Relaxed structures from a DFT study of Ge on Y's site in Y3Al5O12 (Ia-3d)

They can include metastable forms and reference structures, such as a clean host or a free molecule. Learned potentials proposed many of the starting structures, and made any amorphous part.

A periodic cell (Al40GeO96Y23, charge -1), relaxed in r2SCAN:
160
Lattice="0 0 -12.0104 0 12.0104 0 12.0104 0 0" pbc="T T T"
Al 6.005 0 -12.007
Y 3 1.498 -11.975
Al 9.011 1.497 -12.009
Y 9.016 4.498 -12.001
Al 0.003 5.997 -12.007
Y 3.003 7.504 -12.008
Al 9.006 7.502 -12.009
Y 9.012 10.507 -12.004
O 5.419 1.79 -11.654
O 0.6 7.784 -11.654
O 6.611 4.216 -11.643
O 11.396 10.211 -11.645
O 1.779 11.618 -11.453
O 7.797 0.364 -11.408
O 4.223 5.637 -11.418
O 10.222 6.373 -11.404
O 9.607 2.632 -10.795
O 2.399 3.389 -10.804
O 8.401 8.635 -10.796
O 3.622 9.371 -10.805
Y 0.023 2.972 -10.485
Al 6 3.002 -10.508
Y 6 9.012 -10.509
Al 12.001 8.991 -10.517
O 11.619 0.603 -10.248
O 0.373 5.409 -10.221
O 6.381 6.606 -10.229
O 5.636 11.409 -10.223
O 3.423 1.253 -9.666
O 8.635 4.787 -9.615
O 2.645 7.213 -9.625
O 9.379 10.794 -9.611
O 7.219 2.396 -9.378
O 4.797 3.623 -9.376
O 10.788 8.4 -9.377
O 1.225 9.552 -9.402
Ge 1.48 11.897 -9.16
Al 4.471 0.005 -9.011
Al 2.993 2.988 -9.005
Al 9.01 2.996 -9.007
Al 1.511 6.003 -9.004
Y 4.51 6.004 -9.008
Al 7.506 6.001 -9.009
Y 10.512 6 -9.004
Al 3.01 9.01 -9.007
Al 9.009 9.008 -9.006
Y 7.505 12.009 -9.007
Al 10.537 12.002 -8.995
O 1.224 2.529 -8.637
O 10.779 3.611 -8.632
O 4.801 8.376 -8.641
O 7.218 9.608 -8.643
O 9.381 1.211 -8.407
O 2.662 4.812 -8.388
O 8.637 7.215 -8.405
O 3.429 10.747 -8.386
O 5.634 0.602 -7.796
O 6.377 5.401 -7.79
O 0.37 6.599 -7.792
O 11.589 11.356 -7.751
Al -0.001 3.014 -7.501
Y 5.998 2.991 -7.509
Y 0.011 9.047 -7.512
Al 6.003 9.004 -7.508
O 3.619 2.631 -7.211
O 8.398 3.369 -7.219
O 2.392 8.625 -7.225
O 9.594 9.363 -7.217
O 10.22 5.632 -6.607
O 4.222 6.379 -6.596
O 7.798 11.64 -6.611
O 1.781 0.373 -6.463
O 11.395 1.795 -6.374
O 0.597 4.224 -6.353
O 6.613 7.791 -6.373
O 5.419 10.219 -6.369
Y 2.982 10.532 -6.051
Al 0.014 0 -6.016
Al 3.008 1.505 -5.988
Y 9.017 1.496 -6.014
Y 2.999 4.507 -6.013
Al 9.005 4.499 -6.005
Al 0.001 6.008 -6.005
Al 6.006 6.005 -6.005
Al 3.003 7.515 -6
Y 9.009 7.503 -6.008
Al 9.015 10.508 -6.004
Al 6.007 12.009 -6.009
O 6.62 1.787 -5.636
O 5.405 4.217 -5.635
O 11.4 7.789 -5.641
O 0.604 10.213 -5.619
O 4.24 0.374 -5.395
O 7.792 5.631 -5.397
O 1.79 6.379 -5.394
O 10.218 11.641 -5.381
O 2.41 2.655 -4.78
O 9.611 3.369 -4.788
O 3.609 8.649 -4.791
O 8.406 9.373 -4.788
Y 0.007 2.993 -4.498
Al 6.012 3 -4.506
Y 6.001 9.012 -4.505
Al 12.008 8.997 -4.505
O 0.339 0.62 -4.191
O 11.64 5.404 -4.213
O 5.64 6.611 -4.216
O 6.383 11.402 -4.217
O 8.638 1.215 -3.602
O 3.375 4.794 -3.6
O 9.377 7.215 -3.605
O 2.632 10.797 -3.593
O 4.796 2.399 -3.374
O 7.224 3.608 -3.372
O 1.212 8.394 -3.369
O 10.793 9.598 -3.369
Al 1.495 0.004 -3.005
Y 4.503 0.002 -3.007
Al 3.005 3.003 -2.998
Al 9.009 3 -3
Y 1.503 6.004 -3.004
Al 4.507 6.008 -3.002
Y 7.508 6.005 -3.005
Al 10.509 6.001 -2.999
Al 3.002 9.013 -3.01
Al 9.007 9.004 -3.002
Al 7.509 12.006 -3
Y 10.504 12.007 -3.003
O 10.792 2.408 -2.625
O 1.215 3.612 -2.626
O 7.221 8.399 -2.633
O 4.794 9.613 -2.63
O 2.634 1.216 -2.406
O 9.375 4.789 -2.394
O 3.376 7.223 -2.402
O 8.636 10.787 -2.396
O 6.377 0.6 -1.789
O 5.64 5.399 -1.79
O 11.64 6.604 -1.785
O 0.361 11.395 -1.791
Al 0.002 3.005 -1.493
Y 6.005 2.995 -1.504
Y 0.001 9.007 -1.503
Al 6.01 9.007 -1.501
O 8.403 2.632 -1.212
O 3.616 3.366 -1.217
O 9.61 8.632 -1.214
O 2.402 9.366 -1.218
O 10.219 0.366 -0.615
O 1.793 5.637 -0.613
O 7.796 6.369 -0.608
O 4.224 11.641 -0.605
O 0.608 1.782 -0.375
O 11.408 4.216 -0.36
O 5.407 7.791 -0.372
O 6.614 10.221 -0.369
Al 3.008 4.503 -0.009
Al 6.009 6.003 -0.001
Al 3.014 10.5 -0.01
Al 12.007 12.006 -0.002

A periodic cell (Al20GeO48Y11, charge +1), relaxed in HSE06:
80
Lattice="6.0052 6.0052 -6.0052 6.0052 6.0052 6.0052 6.0052 -6.0052 -6.0052" pbc="T T T"
O 12.009 0.599 -10.079
Al 10.639 0.018 -9.049
Al 9.034 2.983 -9.022
O 13.205 2.331 -8.521
O 9.453 1.188 -8.446
Al 11.951 3.035 -7.458
O 8.439 3.32 -7.255
O 7.782 -0.374 -6.632
O 6.587 -4.19 -6.388
O 12.607 4.23 -6.352
O 11.382 1.8 -6.345
Al 9.037 4.487 -6.063
Al 8.997 -1.514 -6.022
Al 12.005 0.029 -5.97
Y 8.992 1.492 -6.01
Y 15.038 4.529 -5.983
Al 6.092 5.976 -6.021
O 6.574 1.767 -5.702
O 7.833 5.633 -5.638
O 10.238 -0.384 -5.463
O 13.795 6.372 -5.391
O 8.394 -2.644 -4.781
O 14.417 2.671 -4.791
O 9.592 3.378 -4.803
Y 6.031 -2.975 -4.525
Al 5.976 2.959 -4.536
Y 11.986 3.04 -4.492
O 6.368 -0.608 -4.235
O 12.387 0.615 -4.226
O 11.553 5.416 -4.202
O 8.678 1.171 -3.643
O 15.47 4.82 -3.606
O 9.086 7.159 -3.484
O 4.759 2.367 -3.39
O 7.18 3.384 -3.389
O 13.236 8.396 -3.391
Al 9.014 -2.953 -2.988
Y 4.502 0.009 -3.007
Al 7.502 0.009 -3.026
Y 10.509 0.006 -3.011
Al 3.017 3.014 -3.008
Al 8.919 2.999 -3.046
Al 10.38 5.981 -3
Y 13.512 6.012 -3.011
O 4.82 -2.389 -2.66
O 10.752 2.487 -2.645
O 13.228 3.632 -2.65
Ge 7.509 6.417 -2.601
O 8.631 -1.209 -2.402
O 2.62 1.217 -2.399
O 9.005 4.954 -2.417
O 5.928 5.539 -1.864
O 6.388 0.617 -1.801
O 11.565 6.582 -1.828
Y 6.047 2.962 -1.546
Al 11.999 3.026 -1.518
Y 12.026 9.018 -1.524
O 8.426 2.635 -1.202
O 3.634 3.391 -1.233
O 9.636 8.682 -1.217
O 7.814 6.507 -0.683
O 4.25 -0.374 -0.65
O 10.266 0.373 -0.529
O 11.362 4.228 -0.391
Y 2.96 1.47 -0.054
Al 5.991 0.009 -0.003
Al 9.019 1.5 0.009
Y 8.981 4.497 0.016
Al 11.984 6.004 -0.034
Al 9.068 7.57 0.02
O 6.619 4.241 0.343
O 5.374 1.784 0.373
O 11.425 10.223 0.361
O 10.193 6.362 0.6
O 9.655 2.627 1.212
Al 6.017 3 1.474
O 8.643 4.787 2.381
O 4.776 3.559 2.604
Al 7.511 5.997 2.999
O 6.334 5.38 4.159

A periodic cell (Al20GeO48Y11, net moment 1 μB), relaxed in HSE06:
80
Lattice="6.0052 6.0052 -6.0052 6.0052 6.0052 6.0052 6.0052 -6.0052 -6.0052" pbc="T T T"
O 11.702 0.68 -10.23
Al 10.571 0.033 -9.05
Al 9.016 -2.988 -9.007
O 13.212 2.344 -8.558
O 9.397 1.21 -8.426
Al 11.965 3.031 -7.472
O 8.422 3.345 -7.238
O 7.792 -0.37 -6.613
O 6.608 -4.188 -6.402
O 11.388 1.806 -6.351
O 12.612 4.229 -6.363
Al 8.997 -1.512 -6.007
Al 11.985 0.02 -5.986
Y 8.993 1.502 -6.001
Al 9.015 4.503 -6.035
Y 15.033 4.525 -5.989
Al 6.045 6.007 -5.994
O 6.591 1.784 -5.677
O 7.804 5.648 -5.59
O 10.223 -0.376 -5.429
O 13.799 6.372 -5.39
O 8.394 -2.646 -4.776
O 14.411 2.659 -4.794
O 9.608 3.382 -4.802
Y 6.004 -3.015 -4.527
Al 5.998 2.987 -4.519
Y 11.991 3.034 -4.497
O 6.368 -0.592 -4.223
O 12.389 0.612 -4.233
O 11.604 5.42 -4.21
O 8.672 1.188 -3.631
O 15.419 4.812 -3.603
O 9.255 7.2 -3.505
O 4.77 2.39 -3.385
O 7.21 3.432 -3.374
O 13.227 8.414 -3.387
Al 9.032 -2.968 -2.997
Y 4.504 0.014 -3.003
Al 7.507 0.014 -3.017
Y 10.509 0.015 -3.002
Al 8.968 3.028 -3.016
Al 10.449 5.976 -2.984
Y 13.512 6.017 -3.005
O 4.809 -2.393 -2.653
O 13.224 3.633 -2.651
O 10.79 2.422 -2.647
Ge 7.509 6.387 -2.636
O 8.629 -1.215 -2.405
O 2.626 1.222 -2.405
O 9.314 4.799 -2.337
O 6.382 0.612 -1.795
O 5.755 5.514 -1.82
O 11.622 6.601 -1.806
Y 6.04 3.002 -1.542
Al 12.007 3.024 -1.519
Y 12.026 9.027 -1.515
O 8.405 2.621 -1.2
O 3.615 3.383 -1.22
O 9.631 8.676 -1.211
O 7.807 6.469 -0.674
O 4.238 -0.368 -0.626
O 10.229 0.371 -0.595
O 11.401 4.22 -0.367
Al 5.997 0.016 -0.001
Y 2.967 1.475 -0.016
Al 9.012 1.499 0.007
Y 9.01 4.494 -0.025
Al 12.004 6.008 -0.016
Al 9.054 7.555 0.015
O 6.62 4.246 0.343
O 5.392 1.798 0.366
O 11.411 10.225 0.365
O 10.205 6.369 0.595
O 9.617 2.65 1.203
Al 6.016 3.015 1.476
O 8.646 4.799 2.396
O 4.79 3.592 2.612
Al 9.015 3.001 2.991
Al 7.506 6.005 3.002
O 6.341 5.391 4.176

A periodic cell (Al20GeO48Y11, charge -1), relaxed in HSE06:
80
Lattice="6.0052 6.0052 -6.0052 6.0052 6.0052 6.0052 6.0052 -6.0052 -6.0052" pbc="T T T"
O 11.598 0.644 -10.262
Al 10.545 -0.001 -9.012
O 13.231 2.496 -8.638
O 9.382 1.207 -8.415
Al 12.009 3.017 -7.503
O 8.408 3.351 -7.225
O 7.804 -0.366 -6.617
O 6.614 -4.209 -6.386
O 11.404 1.797 -6.376
O 12.613 4.219 -6.356
Al 9.016 -1.506 -6.016
Y 9.015 1.497 -6.01
Al 9.012 4.496 -6.022
Y 15.02 4.508 -6.008
Al 6.013 6.005 -5.999
O 6.608 1.785 -5.66
O 7.791 5.632 -5.5
O 10.219 -0.367 -5.399
O 13.809 6.369 -5.398
O 8.405 -2.628 -4.802
O 14.413 2.652 -4.792
O 9.619 3.368 -4.803
Y 6.016 -3.034 -4.493
Al 6.005 2.988 -4.514
Y 12.006 3.002 -4.505
O 6.376 -0.592 -4.216
O 12.363 0.613 -4.208
O 11.642 5.41 -4.213
O 8.659 1.201 -3.619
O 15.387 4.796 -3.601
O 9.411 7.248 -3.641
O 4.787 2.396 -3.376
O 7.225 3.512 -3.377
O 13.218 8.397 -3.369
Y 4.506 -0.001 -3.004
Al 7.516 -0.001 -3.005
Y 10.51 -0.002 -3.006
Al 3.004 3.003 -3.001
Al 9.001 3.006 -3.004
Ge 7.524 6 -2.996
Al 10.481 6.006 -3.006
Y 13.517 6.005 -3.005
Al 9.001 9.002 -3.007
O 4.786 -2.397 -2.636
O 10.801 2.398 -2.639
O 13.217 3.612 -2.643
O 8.659 -1.201 -2.393
O 2.635 1.21 -2.415
O 9.408 4.764 -2.37
O 6.377 0.591 -1.795
O 5.596 5.361 -1.758
O 11.641 6.598 -1.797
Y 6.016 3.029 -1.516
Al 12.007 3.011 -1.502
Y 12.006 9.006 -1.507
O 8.406 2.627 -1.208
O 3.595 3.35 -1.213
O 9.619 8.641 -1.208
O 4.224 -0.37 -0.609
O 10.22 0.366 -0.613
O 7.791 6.376 -0.52
O 11.419 4.211 -0.352
Al 6.007 0.005 -0.001
Y 2.992 1.488 0.022
Al 9.016 1.502 0.004
Y 8.998 4.514 -0.026
Al 6.012 6.004 -0.012
Al 12.011 5.998 -0.004
Al 9.012 7.512 0.009
O 5.415 1.792 0.347
O 6.614 4.208 0.375
O 11.403 10.212 0.364
O 10.227 6.373 0.603
O 9.598 2.653 1.207
Al 6.002 2.994 1.497
O 8.64 4.794 2.407
O 4.796 3.608 2.634
Al 9.01 2.999 2.995
Al 7.5 6.004 2.999
O 6.357 5.39 4.2

A periodic cell (Al20GeO48Y11, charge +1), relaxed in DD-RSH-CAM:
80
Lattice="6.0052 6.0052 -6.0052 6.0052 6.0052 6.0052 6.0052 -6.0052 -6.0052" pbc="T T T"
O 12.023 0.598 -10.074
Al 10.653 0.024 -9.048
Al 9.035 2.982 -9.023
O 9.456 1.187 -8.464
O 13.192 2.339 -8.515
Al 11.945 3.034 -7.455
O 8.457 3.314 -7.255
O 7.786 -0.371 -6.62
O 6.579 -4.187 -6.392
O 11.389 1.806 -6.336
O 12.585 4.228 -6.347
Al 9.036 4.487 -6.069
Al 8.996 -1.515 -6.023
Al 12 0.032 -5.969
Y 8.995 1.492 -6.005
Y 15.044 4.53 -5.977
Al 6.097 5.975 -6.03
O 6.557 1.768 -5.708
O 7.832 5.636 -5.683
O 10.235 -0.384 -5.481
O 13.798 6.367 -5.401
O 8.404 -2.649 -4.783
O 14.439 2.675 -4.794
O 9.573 3.38 -4.805
Y 6.034 -2.978 -4.526
Al 5.977 2.952 -4.534
Y 11.979 3.044 -4.492
O 6.367 -0.594 -4.233
O 12.385 0.598 -4.229
O 11.543 5.43 -4.197
O 8.687 1.159 -3.63
O 15.481 4.826 -3.592
O 4.761 2.378 -3.386
O 7.181 3.339 -3.385
O 9.069 7.16 -3.449
O 13.232 8.407 -3.388
Al 9.017 -2.954 -2.986
Y 4.505 0.006 -3.011
Al 7.504 0.005 -3.027
Y 10.509 -0.001 -3.017
Al 3.021 3.014 -3.01
Al 8.915 2.989 -3.048
Al 10.365 5.98 -2.994
Y 13.512 6.011 -3.011
O 4.823 -2.402 -2.662
O 13.225 3.621 -2.655
O 10.756 2.508 -2.647
Ge 7.51 6.454 -2.566
O 8.633 -1.214 -2.419
O 2.62 1.212 -2.413
O 8.989 4.959 -2.419
O 5.946 5.576 -1.863
O 6.389 0.603 -1.805
O 11.562 6.562 -1.831
Y 6.053 2.953 -1.546
Al 11.999 3.03 -1.517
Y 12.023 9.021 -1.525
O 8.436 2.631 -1.199
O 3.608 3.381 -1.231
O 9.628 8.691 -1.212
O 7.825 6.514 -0.676
O 4.247 -0.37 -0.639
O 10.263 0.369 -0.509
O 11.381 4.227 -0.384
Y 2.955 1.47 -0.063
Al 5.987 0.007 -0.004
Al 9.019 1.499 0.013
Y 8.978 4.498 0.012
Al 11.983 6.005 -0.035
Al 9.073 7.573 0.017
O 6.609 4.24 0.34
O 5.4 1.787 0.365
O 11.446 10.221 0.364
O 10.19 6.361 0.588
O 9.636 2.633 1.209
Al 6.017 3 1.474
O 8.647 4.79 2.396
O 4.778 3.541 2.604
Al 7.508 5.995 2.995
O 6.325 5.391 4.148

A periodic cell (Al20GeO48Y11, net moment 1 μB), relaxed in DD-RSH-CAM:
80
Lattice="6.0052 6.0052 -6.0052 6.0052 6.0052 6.0052 6.0052 -6.0052 -6.0052" pbc="T T T"
O 11.62 0.696 -10.293
Al 10.567 0.054 -9.068
Al 9.021 -2.983 -9.008
O 13.178 2.333 -8.546
O 9.384 1.218 -8.444
Al 11.941 3.04 -7.464
O 8.437 3.34 -7.232
O 7.797 -0.37 -6.589
O 6.604 -4.187 -6.416
O 12.588 4.229 -6.36
O 11.392 1.815 -6.336
Al 8.995 -1.519 -6.004
Al 11.96 0.017 -5.978
Y 8.986 1.502 -5.99
Al 9.008 4.505 -6.032
Y 15.037 4.532 -5.981
Al 6.034 6.011 -5.996
O 6.576 1.791 -5.682
O 7.794 5.653 -5.626
O 10.217 -0.381 -5.445
O 13.804 6.367 -5.398
O 8.417 -2.672 -4.777
O 14.436 2.663 -4.794
O 9.593 3.383 -4.805
Y 5.985 -3.04 -4.539
Al 6.005 2.99 -4.517
Y 11.987 3.041 -4.492
O 6.366 -0.574 -4.218
O 12.392 0.587 -4.244
O 11.603 5.438 -4.204
O 8.677 1.177 -3.62
O 15.421 4.819 -3.584
O 4.776 2.407 -3.382
O 7.219 3.396 -3.369
O 9.239 7.188 -3.411
O 13.221 8.438 -3.387
Y 4.503 0.003 -3.014
Al 7.507 0.01 -3.018
Y 10.508 0.019 -2.998
Al 8.979 3.026 -3.011
Al 10.453 5.958 -2.962
Y 13.512 6.015 -3.007
O 4.806 -2.407 -2.659
O 10.807 2.406 -2.656
O 13.22 3.625 -2.656
Ge 7.51 6.481 -2.541
O 8.626 -1.227 -2.431
O 2.63 1.22 -2.423
O 9.395 4.736 -2.322
O 6.378 0.594 -1.798
O 5.772 5.607 -1.832
O 11.635 6.583 -1.799
Y 6.061 2.971 -1.546
Al 12.006 3.023 -1.523
Y 12.033 9.038 -1.515
O 8.41 2.607 -1.198
O 3.597 3.379 -1.219
O 9.626 8.692 -1.201
O 7.841 6.483 -0.684
O 4.232 -0.365 -0.611
O 10.212 0.362 -0.612
O 11.427 4.208 -0.354
Y 9.028 4.486 -0.051
Al 5.992 0.015 0.004
Y 2.947 1.469 -0.049
Al 9.013 1.494 0.006
Al 12.013 6.005 -0.01
Al 9.078 7.564 0.023
O 6.598 4.245 0.318
O 5.41 1.799 0.361
O 11.426 10.222 0.366
O 10.208 6.364 0.583
O 9.591 2.663 1.191
Al 6.018 3.018 1.469
O 8.648 4.803 2.413
O 4.795 3.576 2.608
Al 3.052 3.044 3.006
Al 9.006 3.006 2.988
Al 7.506 6.004 2.997
O 6.336 5.402 4.165

A periodic cell (Al20GeO48Y11, charge -1), relaxed in DD-RSH-CAM:
80
Lattice="6.0052 6.0052 -6.0052 6.0052 6.0052 6.0052 6.0052 -6.0052 -6.0052" pbc="T T T"
O 11.599 0.62 -10.256
Al 10.534 -0.001 -9.012
O 13.23 2.52 -8.64
O 9.372 1.206 -8.428
Al 12.01 3.02 -7.505
O 8.424 3.347 -7.224
O 7.806 -0.363 -6.604
O 6.599 -4.21 -6.383
O 11.416 1.805 -6.372
O 12.597 4.218 -6.353
Al 9.013 -1.504 -6.012
Al 6.007 -0.008 -6.008
Y 9.012 1.494 -6.01
Al 9.011 4.5 -6.027
Y 15.02 4.506 -6.005
Al 6.01 6.003 -5.999
O 6.592 1.787 -5.662
O 7.791 5.633 -5.524
O 10.216 -0.363 -5.412
O 13.812 6.367 -5.415
O 8.42 -2.631 -4.801
O 14.428 2.655 -4.792
O 9.605 3.366 -4.812
Y 6.015 -3.044 -4.495
Al 6.004 2.984 -4.51
Y 12.009 3.004 -4.498
O 6.373 -0.58 -4.213
O 12.359 0.601 -4.204
O 11.648 5.422 -4.216
O 8.664 1.195 -3.604
O 15.377 4.796 -3.588
O 9.412 7.241 -3.618
O 4.788 2.408 -3.37
O 7.226 3.487 -3.376
O 13.215 8.41 -3.367
Y 4.504 -0.001 -3.007
Al 7.515 -0.001 -3.007
Y 10.515 -0.001 -3.005
Al 3.004 3.002 -2.998
Al 9.004 3.007 -3.009
Ge 7.53 6 -2.995
Al 10.494 6.005 -3.005
Y 13.512 6.002 -3.006
Al 9.003 9.001 -3.004
O 4.787 -2.411 -2.64
O 10.805 2.41 -2.642
O 13.216 3.597 -2.642
O 8.664 -1.196 -2.407
O 2.637 1.206 -2.426
O 9.407 4.77 -2.393
O 6.373 0.578 -1.799
O 5.598 5.386 -1.762
O 11.649 6.587 -1.796
Y 6.014 3.04 -1.519
Al 12.008 3.007 -1.501
Y 12.007 9.008 -1.51
O 8.42 2.631 -1.211
O 3.578 3.349 -1.208
O 9.606 8.643 -1.201
O 4.223 -0.366 -0.597
O 10.213 0.362 -0.6
O 7.793 6.375 -0.495
O 11.435 4.208 -0.351
Al 6.007 0.007 -0.003
Y 2.991 1.485 0.032
Al 9.014 1.505 0.001
Y 9 4.516 -0.032
Al 6.011 6.007 -0.011
Al 9.012 7.511 0.014
O 5.431 1.797 0.344
O 6.599 4.208 0.37
O 11.417 10.204 0.363
O 10.228 6.37 0.59
O 9.582 2.654 1.204
Al 6.004 2.997 1.496
O 8.642 4.797 2.421
O 4.8 3.595 2.635
Al 9.008 3.001 2.993
Al 7.5 6.004 2.999
O 6.353 5.403 4.196
